Relaxed structures: Fe2Co3Ge

In Fe2Co3Ge, every Fe atom was replaced by Mn, Ni or Os. Each began in the structure of Fe2Co3Ge, and the atoms and the lattice relaxed within its symmetry.

Fe2Co3Ge (P-3m1), spin-polarized, relaxed in PBEsol (VASP):
{"group": "P-3m1", "cell": {"a": 3.971, "c": 4.902}, "sites": [["Co", "1a", 0, 0, 0], ["Co", "2d", "1/3", "2/3", 0.6662], ["Fe", "2d", "1/3", "2/3", 0.1603], ["Ge", "1b", 0, 0, 0.5]]}

Fe2Co3Ge (P-3m1), spin-polarized, relaxed in BEEF-vdW (VASP):
{"group": "P-3m1", "cell": {"a": 4.053, "c": 4.983}, "sites": [["Co", "1a", 0, 0, 0], ["Co", "2d", "1/3", "2/3", 0.6698], ["Fe", "2d", "1/3", "2/3", 0.1649], ["Ge", "1b", 0, 0, 0.5]]}

Fe2Co3Ge (P-3m1), spin-polarized, relaxed in SCAN (VASP):
{"group": "P-3m1", "cell": {"a": 4.009, "c": 4.926}, "sites": [["Co", "1a", 0, 0, 0], ["Co", "2d", "1/3", "2/3", 0.6738], ["Fe", "2d", "1/3", "2/3", 0.1702], ["Ge", "1b", 0, 0, 0.5]]}

Mn2Co3Ge (P-3m1), spin-polarized, relaxed in PBEsol (VASP):
{"group": "P-3m1", "cell": {"a": 3.984, "c": 4.904}, "sites": [["Co", "1a", 0, 0, 0], ["Co", "2d", "1/3", "2/3", 0.6714], ["Ge", "1b", 0, 0, 0.5], ["Mn", "2d", "1/3", "2/3", 0.1673]]}

Mn2Co3Ge (P-3m1), spin-polarized, relaxed in SCAN (VASP):
{"group": "P-3m1", "cell": {"a": 4.0, "c": 4.915}, "sites": [["Co", "1a", 0, 0, 0], ["Co", "2d", "1/3", "2/3", 0.6707], ["Ge", "1b", 0, 0, 0.5], ["Mn", "2d", "1/3", "2/3", 0.1678]]}

Ni2Co3Ge (P-3m1), spin-polarized, unstable to distortion according to a learned potential, relaxed in SCAN (VASP) (doubtful):
{"group": "P-3m1", "cell": {"a": 3.981, "c": 4.903}, "sites": [["Co", "1a", 0, 0, 0], ["Co", "2d", "1/3", "2/3", 0.674], ["Ge", "1b", 0, 0, 0.5], ["Ni", "2d", "1/3", "2/3", 0.1666]]}

Os2Co3Ge (P-3m1), spin-polarized, unstable to distortion according to a learned potential, relaxed in BEEF-vdW (VASP) (doubtful):
{"group": "P-3m1", "cell": {"a": 4.14, "c": 5.091}, "sites": [["Co", "1a", 0, 0, 0], ["Co", "2d", "1/3", "2/3", 0.6195], ["Ge", "1b", 0, 0, 0.5], ["Os", "2d", "1/3", "2/3", 0.1241]]}

Os2Co3Ge (P-3m1), spin-polarized, unstable to distortion according to a learned potential, relaxed in SCAN (VASP) (doubtful):
{"group": "P-3m1", "cell": {"a": 4.083, "c": 5.06}, "sites": [["Co", "1a", 0, 0, 0], ["Co", "2d", "1/3", "2/3", 0.6245], ["Ge", "1b", 0, 0, 0.5], ["Os", "2d", "1/3", "2/3", 0.1277]]}

Os2Co3Ge (P-3m1), held on the lattice of Fe2Co3Ge, spin-polarized, relaxed in PBEsol (VASP):
{"group": "P-3m1", "cell": {"a": 3.971, "c": 4.902}, "sites": [["Co", "1a", 0, 0, 0], ["Co", "2d", "1/3", "2/3", 0.6184], ["Ge", "1b", 0, 0, 0.5], ["Os", "2d", "1/3", "2/3", 0.1277]]}

Os2Co3Ge (P-3m1), held on the lattice of Fe2Co3Ge, spin-polarized, relaxed in SCAN (VASP) (doubtful):
{"group": "P-3m1", "cell": {"a": 4.009, "c": 4.927}, "sites": [["Co", "1a", 0, 0, 0], ["Co", "2d", "1/3", "2/3", 0.6247], ["Ge", "1b", 0, 0, 0.5], ["Os", "2d", "1/3", "2/3", 0.1307]]}
